Relaxed structures: Co4ZnGa3

One point defect at a time was put into Co4ZnGa3: Co vacancy (next to 8 Ga); Zn vacancy. The perfect cell has 32 atoms. Its lattice was held, and the atoms relaxed.

A neutral Co vacancy (next to 8 Ga) in Co4ZnGa3 (P4/mmm), 32-atom cell, spin-polarized, relaxed in PBEsol:
{"group": "I4mm", "cell": {"a": 5.673, "c": 22.662}, "sites": [["Co", "2a", 0, 0, 0.0626], ["Co", "2a", 0, 0, 0.3138], ["Co", "2a", 0, 0, 0.4361], ["Co", "2a", 0, 0, 0.5653], ["Co", "2a", 0, 0, 0.6881], ["Co", "2a", 0, 0, 0.8113], ["Co", "2a", 0, 0, 0.9358], ["Co", "4b", 0, 0.5, 0.0659], ["Co", "4b", 0, 0.5, 0.1878], ["Co", "4b", 0, 0.5, 0.3104], ["Co", "4b", 0, 0.5, 0.4358], ["Ga", "8c", 0.2442, 0.2442, 0.2485], ["Ga", "8c", 0.2454, 0.2454, 0.1251], ["Ga", "8c", 0.2491, 0.2491, 0.8759], ["Zn", "8c", 0.2486, 0.2486, 0.5004]]}

A neutral Co vacancy (next to 8 Ga) in Co4ZnGa3 (P4/mmm), 32-atom cell, spin-polarized, relaxed in r2SCAN (doubtful):
{"group": "I4mm", "cell": {"a": 5.684, "c": 22.704}, "sites": [["Co", "2a", 0, 0, 0.0637], ["Co", "2a", 0, 0, 0.3122], ["Co", "2a", 0, 0, 0.4358], ["Co", "2a", 0, 0, 0.5648], ["Co", "2a", 0, 0, 0.688], ["Co", "2a", 0, 0, 0.8114], ["Co", "2a", 0, 0, 0.9368], ["Co", "4b", 0, 0.5, 0.0654], ["Co", "4b", 0, 0.5, 0.188], ["Co", "4b", 0, 0.5, 0.3107], ["Co", "4b", 0, 0.5, 0.436], ["Ga", "8c", 0.2457, 0.2457, 0.2485], ["Ga", "8c", 0.2466, 0.2466, 0.1256], ["Ga", "8c", 0.2488, 0.2488, 0.8753], ["Zn", "8c", 0.2485, 0.2485, 0.5004]]}

A neutral Zn vacancy in Co4ZnGa3 (P4/mmm), 32-atom cell, relaxed in PBEsol:
{"group": "I4/mmm", "cell": {"a": 5.673, "c": 22.662}, "sites": [["Co", "16m", 0.2444, 0.2444, 0.0618], ["Co", "16m", 0.2489, 0.2489, 0.3128], ["Ga", "4d", 0, 0.5, 0.25], ["Ga", "4e", 0, 0, 0.122], ["Ga", "4e", 0, 0, 0.2496], ["Ga", "4e", 0, 0, 0.3798], ["Ga", "8g", 0, 0.5, 0.1222], ["Zn", "2b", 0, 0, 0.5], ["Zn", "4c", 0, 0.5, 0]]}

A neutral Zn vacancy in Co4ZnGa3 (P4/mmm), 32-atom cell, relaxed in r2SCAN:
{"group": "I4/mmm", "cell": {"a": 5.684, "c": 22.704}, "sites": [["Co", "16m", 0.2459, 0.2459, 0.4378], ["Co", "16m", 0.2494, 0.2494, 0.1873], ["Ga", "4d", 0, 0.5, 0.25], ["Ga", "4e", 0, 0, 0.1208], ["Ga", "4e", 0, 0, 0.2503], ["Ga", "4e", 0, 0, 0.3786], ["Ga", "8g", 0, 0.5, 0.1224], ["Zn", "2a", 0, 0, 0], ["Zn", "4c", 0, 0.5, 0]]}
